Relaxed structures: WMoN2

The amount of Ta in WMoN2 was varied, by putting it in place of one W atom in cells of 32 and 16 atoms. In each cell the atoms and the lattice relaxed.

WMoN2 (Pmc21), relaxed in PBEsol (VASP):
{"group": "Pmc2_1", "cell": {"a": 2.837, "b": 4.933, "c": 5.672}, "sites": [["Mo", "2b", 0.5, 0.4861, 0.4922], ["N", "2a", 0, 0.3296, 0.2296], ["N", "2b", 0.5, 0.163, 0.7518], ["W", "2a", 0, 0.016, 0.49]]}

Ta substituting for W in WMoN2 (Pmc21), 12.5% Ta, relaxed in PBEsol (VASP):
32
Lattice="5.6802 4.9274 0.0009 -5.6802 4.9274 0.0009 0 -4.9263 5.6868" pbc="T T T"
Mo -1.41 2.534 0.045
Mo 1.41 2.534 0.045
Mo -1.416 7.414 0.046
Mo 1.416 7.414 0.046
W -2.812 4.87 0.057
W 0 4.863 0.058
W 2.812 4.87 0.057
Ta 0 9.804 0.059
N -1.435 0.815 1.425
N 1.435 0.815 1.425
N -1.412 5.721 1.438
N 1.412 5.721 1.438
N -2.84 3.307 1.521
N 0 3.299 1.539
N 2.84 3.307 1.521
N 0 8.227 1.538
W -2.842 0.068 2.901
W 0 0.078 2.893
W 2.842 0.068 2.901
Mo -4.245 2.401 2.886
Mo -1.444 2.407 2.892
Mo 1.444 2.407 2.892
Mo 4.245 2.401 2.886
W 0 4.997 2.907
N -1.414 -0.8 4.254
N 1.414 -0.8 4.254
N -1.43 4.118 4.274
N 1.43 4.118 4.274
N 0 -3.287 4.351
N -2.847 1.624 4.373
N 0 1.626 4.36
N 2.847 1.624 4.373

Ta substituting for W in WMoN2 (Pmc21), 25% Ta, relaxed in PBEsol (VASP):
16
Lattice="-5.6874 0 0 -2.8437 -4.9351 0.0001 2.8437 -0.0002 5.6913" pbc="T T T"
Mo -4.271 -2.436 0.044
Mo -1.417 -2.436 0.044
W -2.844 -0.061 0.056
Ta 0 -0.029 0.054
N -7.101 -4.13 1.447
N -4.274 -4.13 1.447
N -5.687 -1.626 1.529
N -2.844 -1.629 1.521
W -5.687 -4.866 2.901
W -2.844 -4.875 2.901
Mo -4.27 -2.522 2.89
Mo -1.417 -2.522 2.89
N 0 -3.291 4.345
N -1.42 -0.807 4.271
N 1.42 -0.807 4.271
N -2.844 -3.314 4.367

Ta substituting for W in WMoN2 (Pmc21), 25% Ta, relaxed in r2SCAN (VASP):
16
Lattice="-5.7413 0 0 -2.8706 -5.0227 0.0023 2.8706 -0.0027 5.6693" pbc="T T T"
W -2.871 -0.166 0.038
Ta -5.741 -0.096 0.038
Mo -4.348 -2.406 0.067
Mo -1.394 -2.406 0.067
N -7.168 -4.207 1.389
N -4.315 -4.207 1.389
N -2.871 -1.659 1.557
N -5.741 -1.637 1.589
W -5.741 -4.869 2.877
W -2.871 -4.89 2.877
Mo -4.302 -2.639 2.898
Mo -1.439 -2.639 2.898
N -1.439 -0.817 4.197
N 1.439 -0.817 4.197
N -2.871 -3.401 4.409
N 0 -3.341 4.375
